Ti4Au4Al3Tl (P-43m)

This crystal was derived from TiAuAl (F-43m) by replacing 25% of the Al by Tl in an ordered pattern.

How was it computed?
Structure relaxed by HSE06 in a DFT program. Relaxed separately: r2SCAN, the machine-learned potential PET-OMat-S+D3(BJ) and the hybrid HISS.

Computing times, on virtual CPUs of a shared AMD EPYC server
Method | k-points | One run
HSE06 | 5×5×5 | 65 s on 6 CPUs
r2SCAN | 5×5×5 | 51 s on 1 CPU
HISS | 3×3×3 | 68 s on 2 CPUs
PET-OMat-S+D3(BJ) | n/a | under 1 s on 1 CPU
One run is the wall time to compute the 12-atom cell from scratch, at fixed geometry with those k-points, plus any analysis of its bands, orbitals and charges, which differs between methods. Semilocal runs correct the energies, forces and stresses of HISS for a coarse k-mesh, and a single run's time leaves them out.

Spin-orbit coupling is left out of the properties listed below, though the crystal holds Tl. HISS is a doubly range-separated hybrid on PBE, with exact exchange only at middle range.

Where are the atoms?
The crystal is cubic (P-43m). Its primitive cell in POSCAR format:
Ti4Au4Al3Tl
1.0
-6.1226 0 0
0 0 6.1226
0 6.1226 0
Tl Al Ti Au
1 3 4 4
Direct
0.5 0.5 0.5
0.5 0 0
0 0.5 0
0 0 0.5
0 0 0
0 0.5 0.5
0.5 0 0.5
0.5 0.5 0
0.2407 0.7593 0.7593
0.2407 0.2407 0.2407
0.7593 0.7593 0.2407
0.7593 0.2407 0.7593

What is known of its stability?
At 0 K, PBEsol in a DFT program finds no imaginary vibration at the zone centre.

What does the calculation predict?
Property | HSE06 | r2SCAN | PET-OMat-S+D3(BJ) | HISS
Band gap (eV) | 0.94 | 0.73 | n/a | 1.00
Formation energy (eV/atom) | −0.357 | −0.417 | −0.296 | n/a
Volume per atom (Å³) | 19.13 | 19.27 | 18.94 | 18.97
Bulk modulus (GPa) | 129 | 126 | 122 | 135
Harmonic-mean electron mass (m_e) | n/a | 0.756 | n/a | 0.629
Harmonic-mean hole mass (m_e) | n/a | n/a | n/a | 1.12
Shear modulus (GPa) | 56 | 55 | 53 | 59
Debye temperature from elasticity (K) | 309 | 305 | 299 | 316

In HSE06 the gap is nearly direct in this ordered cell.